Orthorhombic Rb2HfI3Cl3 from first principles

This crystal was modelled from Cs2ZrCl6 (Fm-3m) by replacing Cs by Rb, then replacing Zr by Mo, then replacing Mo by Hf, then replacing 50% of the Cl by I in an ordered pattern.

VASP relaxed the cell in PBE, with PBE PAW potentials (Cl, Rb_sv, I, Hf_pv), a 450 eV cutoff, Gaussian smearing of 0.02 eV. That geometry also served for the hybrid HSEsol (our DFT code) and r2SCAN+D3(BJ)-ATM (our DFT code). A copy was also relaxed with the machine-learned potential SevenNet-0.

Computing times, on virtual CPUs of a shared Intel Xeon (Granite Rapids) server
Method | k-points | One run
PBE (VASP) | 5×5×5 | not given
r2SCAN+D3(BJ)-ATM (our DFT code) | 5×5×5 | 7 min on 1 CPU
HSEsol (our DFT code) | 3×3×3 | 6.7 min on 2 CPUs
SevenNet-0 | n/a | under 1 s on 1 CPU
One run is the wall time to compute the 9-atom cell from scratch, at fixed geometry with those k-points, plus any analysis of its bands, orbitals and charges, which differs between methods.

A machine-learned potential finds that this structure, once disturbed, distorts and gains at least 11 meV per atom. Spin-orbit coupling is left out of the properties listed below, though the crystal holds I. The formation energy's elemental references include the I2 molecule.

Orthorhombic, Fmm2 (No. 42), with a = 10.730 Å, b = 11.619 Å, c = 11.500 Å
I 8c (0, 0.2512, 0.4987), 4a (0, 0, 0.2433)
Cl 8d (0.2740, 0, 0.4951), 4a (0, 0, 0.7791)
Hf 4a (0, 0, 0.9906)
Rb 8b (1/4, 1/4, 0.2497)

Hf has 3 Cl at 2.43 and 3 I at 2.89 to 2.91 Å.

At 0 K, SevenNet-0 finds it unstable, with imaginary vibration at the zone centre (down to 27i cm⁻¹).

Property | PBE | HSEsol | SevenNet-0 | r2SCAN+D3(BJ)-ATM
Band gap (eV) | 2.38 | 3.34 | n/a | 2.75
Formation energy (eV/atom) | −1.675 | n/a | −1.724 | n/a
Volume per atom (Å³) | 39.82 | n/a | 39.95 | n/a

In PBE the gap is nearly direct; the valence edge is mainly I p; the conduction edge is mainly Hf d.